Relaxed structures: Ni15PdPt16

A second Pd atom was put on Ni sites at different distances from the first, in Pd-doped NiPt. All runs used one cell of 32 atoms, in which the atoms and the lattice relaxed.

Ni15PdPt16 (I4/mmm), spin-polarized, relaxed in r2SCAN:
{"group": "I4/mmm", "cell": {"a": 7.663, "c": 14.457}, "sites": [["Ni", "2b", 0, 0, 0.5], ["Ni", "4c", 0, 0.5, 0], ["Ni", "4d", 0, 0.5, 0.25], ["Ni", "4e", 0, 0, 0.2502], ["Ni", "8f", 0.25, 0.25, 0.25], ["Ni", "8h", 0.2488, 0.2488, 0.5], ["Pd", "2a", 0, 0, 0], ["Pt", "16n", 0, 0.2494, 0.375], ["Pt", "16n", 0, 0.2533, 0.1287]]}

Ni15PdPt16 (I4/mmm), spin-polarized, relaxed in PBEsol:
{"group": "I4/mmm", "cell": {"a": 7.59, "c": 14.412}, "sites": [["Ni", "2b", 0, 0, 0.5], ["Ni", "4c", 0, 0.5, 0], ["Ni", "4d", 0, 0.5, 0.25], ["Ni", "4e", 0, 0, 0.2502], ["Ni", "8f", 0.25, 0.25, 0.25], ["Ni", "8h", 0.2487, 0.2487, 0.5], ["Pd", "2a", 0, 0, 0], ["Pt", "16n", 0, 0.2493, 0.375], ["Pt", "16n", 0, 0.2532, 0.1281]]}

Ni7PdPt8 (Fmmm), close pair, spin-polarized, relaxed in r2SCAN:
{"group": "Fmmm", "cell": {"a": 10.849, "b": 10.852, "c": 14.571}, "sites": [["Ni", "8h", 0, 0.1235, 0.5], ["Ni", "16k", 0.25, 0.1246, 0.25], ["Ni", "16m", 0, 0.1244, 0.25], ["Ni", "16o", 0.248, 0.1256, 0.5], ["Pd", "8h", 0, 0.1271, 0], ["Pt", "16n", 0.1245, 0, 0.3751], ["Pt", "16n", 0.1278, 0, 0.1308], ["Pt", "32p", 0.1262, 0.248, 0.3711]]}

Ni7PdPt8 (Fmmm), close pair, spin-polarized, relaxed in PBEsol:
{"group": "Fmmm", "cell": {"a": 10.749, "b": 10.752, "c": 14.517}, "sites": [["Ni", "8h", 0, 0.1237, 0.5], ["Ni", "16k", 0.25, 0.1245, 0.25], ["Ni", "16m", 0, 0.1243, 0.2501], ["Ni", "16o", 0.2482, 0.1256, 0.5], ["Pd", "8h", 0, 0.1272, 0], ["Pt", "16n", 0.1243, 0, 0.3752], ["Pt", "16n", 0.1278, 0, 0.1299], ["Pt", "32p", 0.1262, 0.248, 0.3715]]}

Ni7PdPt8 (I4/mmm), middle pair, spin-polarized, relaxed in r2SCAN:
{"group": "I4/mmm", "cell": {"a": 7.674, "c": 14.577}, "sites": [["Ni", "4e", 0, 0, 0.3751], ["Ni", "8g", 0, 0.5, 0.1249], ["Ni", "16m", 0.2491, 0.2491, 0.3753], ["Pd", "4e", 0, 0, 0.1256], ["Pt", "8i", 0, 0.2571, 0], ["Pt", "8j", 0, 0.2485, 0.5], ["Pt", "16n", 0, 0.2527, 0.2543]]}

Ni7PdPt8 (I4/mmm), middle pair, spin-polarized, relaxed in PBEsol:
{"group": "I4/mmm", "cell": {"a": 7.602, "c": 14.516}, "sites": [["Ni", "4e", 0, 0, 0.3753], ["Ni", "8g", 0, 0.5, 0.125], ["Ni", "16m", 0.2489, 0.2489, 0.3752], ["Pd", "4e", 0, 0, 0.1253], ["Pt", "8i", 0, 0.2569, 0], ["Pt", "8j", 0, 0.2483, 0.5], ["Pt", "16n", 0, 0.2524, 0.2532]]}

Ni7PdPt8 (C2/m), far pair, spin-polarized, relaxed in r2SCAN:
{"group": "C2/m", "cell": {"a": 9.108, "b": 10.846, "c": 4.557, "beta": 106.99}, "sites": [["Ni", "2b", 0, 0.5, 0], ["Ni", "4f", 0.25, 0.25, 0.5], ["Ni", "4g", 0, 0.2508, 0], ["Ni", "4i", 0.2483, 0.5, 0.4966], ["Pd", "2a", 0, 0, 0], ["Pt", "4h", 0, 0.1293, 0.5], ["Pt", "4h", 0, 0.3759, 0.5], ["Pt", "8j", 0.2443, 0.3739, 0.0056]]}

Ni7PdPt8 (C2/m), far pair, spin-polarized, relaxed in PBEsol:
{"group": "C2/m", "cell": {"a": 9.035, "b": 10.752, "c": 4.519, "beta": 107.09}, "sites": [["Ni", "2b", 0, 0.5, 0], ["Ni", "4f", 0.25, 0.25, 0.5], ["Ni", "4g", 0, 0.2513, 0], ["Ni", "4i", 0.2487, 0.5, 0.4984], ["Pd", "2a", 0, 0, 0], ["Pt", "4h", 0, 0.1289, 0.5], ["Pt", "4h", 0, 0.376, 0.5], ["Pt", "8j", 0.2451, 0.3739, 0.0027]]}
